Relaxed structures: Ti2CuAl

In Ti2CuAl, every Al atom was replaced by Ga or In. Each began in the structure of Ti2CuAl, and the atoms and the lattice relaxed within its symmetry.

Ti2CuGa (I4/mmm), held on the lattice of Ti2CuAl, spin-polarized, relaxed in PBEsol:
{"group": "I4/mmm", "cell": {"a": 3.862, "c": 7.873}, "sites": [["Cu", "2b", 0, 0, 0.5], ["Ga", "2a", 0, 0, 0], ["Ti", "4d", 0, 0.5, 0.25]]}
